Relaxed structures: SrRuSb2

Films of SrRuSb2 with (100) faces were cut to different thicknesses. Each has the bulk's composition, and bare surfaces. Indices refer to the conventional cell of the ordered crystal (P4/nmm). The in-plane lattice was held at the bulk's, and all atoms relaxed.

SrRuSb2 (P4/nmm), relaxed in PBEsol:
{"group": "P4/nmm", "origin": 2, "cell": {"a": 4.365, "c": 10.746}, "sites": [["Ru", "2a", 0.25, 0.75, 0], ["Sb", "2b", 0.25, 0.75, 0.5], ["Sb", "2c", 0.25, 0.25, 0.1296], ["Sr", "2c", 0.25, 0.25, 0.7483]]}

SrRuSb2 (P4/nmm), relaxed in r2SCAN+D3(BJ)-ATM:
{"group": "P4/nmm", "origin": 2, "cell": {"a": 4.385, "c": 10.912}, "sites": [["Ru", "2a", 0.25, 0.75, 0], ["Sb", "2b", 0.25, 0.75, 0.5], ["Sb", "2c", 0.25, 0.25, 0.1267], ["Sr", "2c", 0.25, 0.25, 0.7461]]}

The (100) surface of SrRuSb2 (P4/nmm), 4.4 Å film, relaxed in r2SCAN:
8
Lattice="4.4011 0 0 0 11.0166 0 0 0 15.1827" pbc="T T F"
Sb 0 0.582 5.673
Sb 2.201 5.592 6.601
Ru 2.201 0.037 7.003
Sr 0 8.273 7.007
Sr 2.201 2.744 8.176
Ru 0 10.979 8.18
Sb 0 5.425 8.581
Sb 2.201 10.434 9.51

The (100) surface of SrRuSb2 (P4/nmm), 4.4 Å film, relaxed in PBEsol:
8
Lattice="4.3655 0 0 0 10.7456 0 0 0 15.1827" pbc="T T F"
Sb 0 0.702 5.709
Sb 2.183 5.41 6.605
Sr 0 8.088 6.877
Ru 2.183 0.061 7.002
Ru 0 10.685 8.181
Sr 2.183 2.658 8.305
Sb 0 5.336 8.578
Sb 2.183 10.044 9.474

The (100) surface of SrRuSb2 (P4/nmm), 4.4 Å film, relaxed in r2SCAN+D3(BJ)-ATM:
8
Lattice="4.3847 0 0 0 10.9123 0 0 0 15.1827" pbc="T T F"
Sb 0 0.652 5.69
Sb 2.192 5.508 6.598
Sr 0 8.197 6.924
Ru 2.192 0.053 7.005
Ru 0 10.859 8.178
Sr 2.192 2.715 8.259
Sb 0 5.404 8.584
Sb 2.192 10.26 9.492

The (100) surface of SrRuSb2 (P4/nmm), 6.5 Å film, relaxed in r2SCAN:
12
Lattice="4.4011 0 0 0 11.0166 0 0 0 17.3654" pbc="T T F"
Sr 0 8.549 6.147
Sb 0 1.018 6.403
Sb 2.201 6.041 6.568
Ru 2.201 10.986 7.321
Sr 2.201 2.992 8.683
Sb 0 5.644 8.683
Sb 2.201 8.798 8.683
Ru 0 10.657 8.683
Ru 2.201 10.986 10.045
Sb 2.201 6.041 10.797
Sb 0 1.018 10.963
Sr 0 8.549 11.218

The (100) surface of SrRuSb2 (P4/nmm), 6.5 Å film, relaxed in PBEsol:
12
Lattice="4.3655 0 0 0 10.7456 0 0 0 17.3654" pbc="T T F"
Sr 0 8.404 6.118
Sb 0 1.068 6.488
Sb 2.183 5.921 6.595
Ru 2.183 10.675 7.328
Sr 2.183 2.889 8.683
Sb 0 5.511 8.683
Sb 2.183 8.458 8.683
Ru 0 10.286 8.683
Ru 2.183 10.675 10.037
Sb 2.183 5.921 10.771
Sb 0 1.068 10.878
Sr 0 8.404 11.247

The (100) surface of SrRuSb2 (P4/nmm), 6.5 Å film, relaxed in r2SCAN+D3(BJ)-ATM:
12
Lattice="4.3847 0 0 0 10.9123 0 0 0 17.3654" pbc="T T F"
Sr 0 8.477 6.136
Sb 0 1.037 6.416
Sb 2.192 5.977 6.572
Ru 2.192 10.877 7.321
Sr 2.192 2.961 8.683
Sb 0 5.586 8.683
Sb 2.192 8.685 8.683
Ru 0 10.542 8.683
Ru 2.192 10.877 10.045
Sb 2.192 5.977 10.794
Sb 0 1.037 10.95
Sr 0 8.477 11.229

The (100) surface of SrRuSb2 (P4/nmm), 8.7 Å film, relaxed in r2SCAN:
16
Lattice="4.4011 0 0 0 11.0166 0 0 0 19.5482" pbc="T T F"
Sb 0 1.049 6.267
Sr 0 8.483 6.391
Sb 2.201 5.69 6.526
Ru 2.201 10.866 6.813
Sr 2.201 2.794 8.32
Sb 0 5.71 8.434
Ru 0 10.93 8.65
Sb 2.201 9.451 8.927
Sb 0 1.566 10.621
Ru 2.201 0.087 10.898
Sb 2.201 5.307 11.114
Sr 0 8.223 11.228
Ru 0 0.15 12.735
Sb 0 5.327 13.023
Sr 2.201 2.534 13.158
Sb 2.201 9.968 13.282

The (100) surface of SrRuSb2 (P4/nmm), 8.7 Å film, relaxed in PBEsol:
16
Lattice="4.3655 0 0 0 10.7456 0 0 0 19.5482" pbc="T T F"
Sb 0 1.048 6.268
Sr 0 8.33 6.378
Sb 2.183 5.594 6.617
Ru 2.183 10.609 6.889
Sr 2.183 2.701 8.312
Sb 0 5.617 8.523
Ru 0 10.648 8.664
Sb 2.183 9.136 8.956
Sb 0 1.61 10.592
Ru 2.183 0.097 10.884
Sb 2.183 5.129 11.025
Sr 0 8.045 11.236
Ru 0 0.137 12.659
Sb 0 5.152 12.931
Sr 2.183 2.415 13.17
Sb 2.183 9.698 13.28

The (100) surface of SrRuSb2 (P4/nmm), 8.7 Å film, relaxed in r2SCAN+D3(BJ)-ATM:
16
Lattice="4.3847 0 0 0 10.9123 0 0 0 19.5482" pbc="T T F"
Sb 0 1.081 6.282
Sr 0 8.41 6.376
Sb 2.192 5.634 6.534
Ru 2.192 10.776 6.816
Sr 2.192 2.78 8.347
Sb 0 5.67 8.446
Ru 0 10.833 8.655
Sb 2.192 9.347 8.919
Sb 0 1.565 10.629
Ru 2.192 0.079 10.893
Sb 2.192 5.242 11.102
Sr 0 8.133 11.201
Ru 0 0.136 12.732
Sb 0 5.279 13.014
Sr 2.192 2.502 13.172
Sb 2.192 9.831 13.266

The (100) surface of SrRuSb2 (P4/nmm), 10.9 Å film, relaxed in r2SCAN:
20
Lattice="4.4011 0 0 0 11.0166 0 0 0 21.7309" pbc="T T F"
Sb 0 1.156 6.341
Sr 0 8.379 6.449
Sb 2.201 5.701 6.52
Ru 2.201 10.942 6.677
Sr 2.201 2.807 8.493
Sb 0 5.476 8.532
Ru 0 0.028 8.69
Sb 2.201 9.585 8.82
Ru 2.201 0.119 10.865
Sb 0 1.486 10.865
Sb 2.201 5.458 10.865
Sr 0 8.104 10.865
Sb 2.201 9.585 12.911
Ru 0 0.028 13.04
Sr 2.201 2.807 13.238
Sb 0 5.476 13.199
Ru 2.201 10.942 15.054
Sb 2.201 5.701 15.211
Sr 0 8.379 15.282
Sb 0 1.156 15.39

The (100) surface of SrRuSb2 (P4/nmm), 10.9 Å film, relaxed in PBEsol:
20
Lattice="4.3655 0 0 0 10.7456 0 0 0 21.7309" pbc="T T F"
Sb 0 1.162 6.365
Sr 0 8.223 6.423
Sb 2.183 5.555 6.566
Ru 2.183 10.669 6.726
Sr 2.183 2.704 8.52
Sb 0 5.388 8.565
Ru 0 0.01 8.717
Sb 2.183 9.272 8.831
Ru 2.183 0.091 10.865
Sb 0 1.491 10.865
Sb 2.183 5.292 10.865
Sr 0 7.933 10.865
Sb 2.183 9.272 12.9
Ru 0 0.01 13.014
Sr 2.183 2.704 13.211
Sb 0 5.388 13.166
Ru 2.183 10.669 15.005
Sb 2.183 5.555 15.165
Sr 0 8.223 15.308
Sb 0 1.162 15.366

The (100) surface of SrRuSb2 (P4/nmm), 10.9 Å film, relaxed in r2SCAN+D3(BJ)-ATM:
20
Lattice="4.3847 0 0 0 10.9123 0 0 0 21.7309" pbc="T T F"
Sb 0 1.172 6.349
Sr 0 8.295 6.441
Sb 2.192 5.623 6.528
Ru 2.192 10.839 6.677
Sr 2.192 2.777 8.515
Sb 0 5.437 8.545
Ru 0 0.028 8.692
Sb 2.192 9.478 8.815
Ru 2.192 0.108 10.865
Sb 0 1.482 10.865
Sb 2.192 5.405 10.865
Sr 0 8.041 10.865
Sb 2.192 9.478 12.915
Ru 0 0.028 13.039
Sr 2.192 2.777 13.216
Sb 0 5.437 13.186
Ru 2.192 10.839 15.054
Sb 2.192 5.623 15.203
Sr 0 8.295 15.29
Sb 0 1.172 15.381
